Relaxed structures: Sc2O3

Films of Sc2O3 with (0001) faces were cut to different thicknesses. Each has the bulk's composition, and bare surfaces. The in-plane lattice was held at the bulk's, and all atoms relaxed.

The (0001) surface of Sc2O3 (R-3c), 4.7 Å film, relaxed in PBEsol (VASP):
10
Lattice="5.3223 0 0 -2.6612 4.6093 0 0 0 17.0715" pbc="T T F"
Sc 2.661 1.536 6.835
O -0.83 1.536 7.375
O 1.746 3.122 7.375
O -0.915 4.56 7.375
Sc 0 0 8.536
Sc 0 3.073 8.536
O 0.83 1.536 9.696
O -1.746 3.122 9.696
O 0.915 4.56 9.696
Sc 2.661 1.536 10.236
